Computed properties of Al4SbAs3 (I-42m)

Al4SbAs3 was derived from Al4PAs3 (I-42m; itself made from AlAs by substitution) by replacing P by Sb.

PBEsol: plane-wave DFT (VASP), gave the structure
HSE06@PBE: hybrid DFT (GPAW), at the PBEsol geometry

Computing times, on virtual CPUs of a shared server
Method | k-points | One run
PBEsol (VASP) | 6×6×6 | not given
r2SCAN+D3(BJ) (GPAW) | 6×6×6 | 2.9 min on 8 CPUs
HSE06@PBE (GPAW) | 4×4×4 | 4.6 min on 4 CPUs
One run is the wall time to compute the 8-atom cell from scratch, at fixed geometry with those k-points, plus any analysis of its bands, orbitals and charges, which differs between methods.

For the thermal conductivity, force constants were fitted to randomly displaced supercells, with k-meshes of their own, for the phonons' Boltzmann equation with three-phonon, four-phonon and isotope scattering. The crystal is perfect, ordered and at its 0 K volume, and conduction by electrons is left out. With PBEsol, half of 51 measured crystals came within a fifth and nine in ten within a factor of 1.7, not counting the softest and most anharmonic, for which no value is given. A random alloy can conduct several times less than an ordered one. A learned potential lacks long-range dipole forces, and is typically 10 to 25% from DFT.

{"space_group": "I-42m (No. 121)", "abc_angstrom": [5.806, 5.806, 11.587], "angles": [90, 90, 90], "sites": [["Al", "8i", 0.2629, 0.2629, 0.1297], ["Sb", "2a", 0, 0, 0], ["As", "4d", 0, 0.5, 0.25], ["As", "2b", 0, 0, 0.5]]}

Band gap (eV): PBEsol gives 1.02, HSE06@PBE gives 1.74
Formation energy (eV/atom): PBEsol gives −0.337
Volume per atom (Å³): PBEsol gives 24.41
Mean lattice thermal conductivity at 300 K (W/(m K)): PBEsol gives 37.1

In PBEsol the gap is direct; the valence edge is mainly As p and Sb p; the conduction edge is mainly As s, Al p and Al s. r2SCAN+D3(BJ) in the program GPAW disagrees on the formation energy, giving −0.494 eV/atom. The tight-binding model GFN1-xTB disagrees on the volume per atom, giving 22.55 Å³.

At 0 K, PBEsol finds no imaginary vibration at the zone centre.